Ti3Mo2 (I4/mmm)

The starting structure is a calculated one from the Alexandria database (agm003288106).

The geometry is from PBEsol (420 eV cutoff) under symmetry constraints. Values from the hybrid HSE06 follow a separate relaxation.

Computing times, on virtual CPUs of a shared AMD EPYC server
Method | k-points | One run
PBEsol | 12×12×12 | 28 s on 1 CPU
r2SCAN | 12×12×12 | 52 s on 1 CPU
HSE12s | 10×10×10 | 41 s on 8 CPUs
HSE06 | 10×10×10 | 60 s on 8 CPUs
PBEsol+DMFT (w2dynamics) | 12×12×12 | not given
One run is the wall time to compute the 5-atom cell from scratch, at fixed geometry with those k-points, plus any analysis of its bands, orbitals and charges, which differs between methods. DMFT's k-points and times are for primitive cells, which can have fewer atoms, and one run covers its bands and all the iterations of its loop.

The plasma energy is the unscreened one, from the bands' slopes on the Fermi surface, which was sampled on a fine grid of its own, and not on the k-mesh. It is not the plasmon's energy, which is shifted by transitions between bands. Among metals that have been measured, Drude fits to optical data mostly come within 10% of such values for simple and noble metals. They are up to about 40% lower for transition metals and their compounds, and lower still for strongly correlated ones. The mean over directions is a root mean square. The product ρλ of resistivity and mean free path follows from the Fermi surface alone, which was sampled on a fine grid of its own, and not on the k-mesh. It assumes one mean free path λ for all electrons, and gives neither ρ nor λ by itself. The smaller it is, the less resistivity a thin film's or wire's surfaces add. As a guide to real films it is rough: among metals that have been measured, fits to resistivity against thickness match it for some, and are larger for most, at times tenfold. The mean over directions is a harmonic one, and can be far from the value in any one direction: here the values in the basal plane and along c differ by a factor of up to 1.8. HSE06 tends to make a metal's bands too wide and its moments too large, so a GGA is often nearer to measurement.

Property | Method and value
Formation energy (eV/atom) | PBEsol gives −0.054, HSE06 gives 0.002
Volume per atom (Å³) | PBEsol gives 15.69, HSE06 gives 16.21
Drude plasma energy (mean over directions), in eV | PBEsol gives 5.58
Resistivity times mean free path, ρλ (mean over directions), in 10⁻¹⁶ Ω m² | PBEsol gives 5.71

It has no band gap in PBEsol, and the states at the Fermi level are mainly Ti d and Mo d. It has none in HSE12s or HSE06 either. Dynamical mean-field theory (PBEsol+DMFT in w2dynamics; U = 3.2 eV and J = 0.53 eV on Mo d; U = 3.7 eV and J = 0.57 eV on Ti d) describes the paramagnet at 600 K. Such results depend on U and J. The paramagnet is a Fermi liquid. It has a mass enhancement of 1.2 and no large unscreened d moment.

At 0 K, PBEsol finds an imaginary vibration in a supercell of 320 atoms, which may only come from too few k-points, though HSE06 finds no imaginary vibration at the zone centre.

The crystal is tetragonal (I4/mmm). Its primitive cell in extended XYZ format, in Å:
5
Lattice="0 -3.1833 0 -3.1833 0 0 1.5917 -1.5917 -7.7419" pbc="T T T"
Ti 0 0 0
Ti -1.592 -1.592 -4.784
Ti 0 -3.183 -2.958
Mo -1.592 -1.592 -1.588
Mo 0 -3.183 -6.154